Relaxed structures: Ni4Ag3In3

One point defect at a time was put into Ni4Ag3In3: In-on-Ag antisite (11-fold site); Ni interstitial. The perfect cell has 30 atoms. Its lattice was held, and the atoms relaxed.

A neutral In-on-Ag antisite (11-fold site) in Ni4Ag3In3 (P-3m1), 30-atom cell, relaxed in r2SCAN:
{"group": "P31m", "cell": {"a": 7.43, "c": 10.424}, "sites": [["Ag", "2b", "1/3", "2/3", 0.6762], ["Ag", "3c", 0, 0.3312, 0.0026], ["Ag", "3c", 0, 0.6688, 0.3218], ["In", "1a", 0, 0, 0.1778], ["In", "1a", 0, 0, 0.6812], ["In", "2b", "1/3", "2/3", 0.1777], ["In", "3c", 0, 0.3389, 0.494], ["In", "3c", 0, 0.6534, 0.8243], ["Ni", "1a", 0, 0, 0.4344], ["Ni", "1a", 0, 0, 0.9277], ["Ni", "2b", "1/3", "2/3", 0.4267], ["Ni", "2b", "1/3", "2/3", 0.9325], ["Ni", "3c", 0, 0.6657, 0.0699], ["Ni", "3c", 0, 0.6727, 0.5716]]}

A neutral In-on-Ag antisite (11-fold site) in Ni4Ag3In3 (P-3m1), 30-atom cell, relaxed in PBEsol:
{"group": "P31m", "cell": {"a": 7.378, "c": 10.365}, "sites": [["Ag", "2b", "1/3", "2/3", 0.676], ["Ag", "3c", 0, 0.3313, 0.0024], ["Ag", "3c", 0, 0.6687, 0.3219], ["In", "1a", 0, 0, 0.1785], ["In", "1a", 0, 0, 0.6816], ["In", "2b", "1/3", "2/3", 0.1782], ["In", "3c", 0, 0.3389, 0.4937], ["In", "3c", 0, 0.6525, 0.8239], ["Ni", "1a", 0, 0, 0.4344], ["Ni", "1a", 0, 0, 0.9283], ["Ni", "2b", "1/3", "2/3", 0.4269], ["Ni", "2b", "1/3", "2/3", 0.9326], ["Ni", "3c", 0, 0.6659, 0.0699], ["Ni", "3c", 0, 0.6724, 0.5715]]}

A neutral Ni interstitial in Ni4Ag3In3 (P-3m1), 30-atom cell, relaxed in r2SCAN:
{"group": "P31m", "cell": {"a": 7.43, "c": 10.424}, "sites": [["Ag", "1a", 0, 0, 0.0179], ["Ag", "2b", "1/3", "2/3", 0.9955], ["Ag", "3c", 0, 0.3324, 0.3226], ["Ag", "3c", 0, 0.659, 0.6756], ["In", "1a", 0, 0, 0.4872], ["In", "2b", "1/3", "2/3", 0.5029], ["In", "3c", 0, 0.3431, 0.8244], ["In", "3c", 0, 0.6649, 0.1765], ["Ni", "1a", 0, 0, 0.7541], ["Ni", "3c", 0, 0.3254, 0.5732], ["Ni", "3c", 0, 0.3386, 0.0703], ["Ni", "3c", 0, 0.6617, 0.4277], ["Ni", "3c", 0, 0.6777, 0.9278]]}

A neutral Ni interstitial in Ni4Ag3In3 (P-3m1), 30-atom cell, relaxed in PBEsol:
{"group": "P31m", "cell": {"a": 7.378, "c": 10.365}, "sites": [["Ag", "1a", 0, 0, 0.0193], ["Ag", "2b", "1/3", "2/3", 0.9951], ["Ag", "3c", 0, 0.3325, 0.3226], ["Ag", "3c", 0, 0.6598, 0.6754], ["In", "1a", 0, 0, 0.4857], ["In", "2b", "1/3", "2/3", 0.5033], ["In", "3c", 0, 0.3449, 0.8239], ["In", "3c", 0, 0.6647, 0.177], ["Ni", "1a", 0, 0, 0.7554], ["Ni", "3c", 0, 0.325, 0.5729], ["Ni", "3c", 0, 0.3386, 0.0702], ["Ni", "3c", 0, 0.6616, 0.4278], ["Ni", "3c", 0, 0.6789, 0.9277]]}
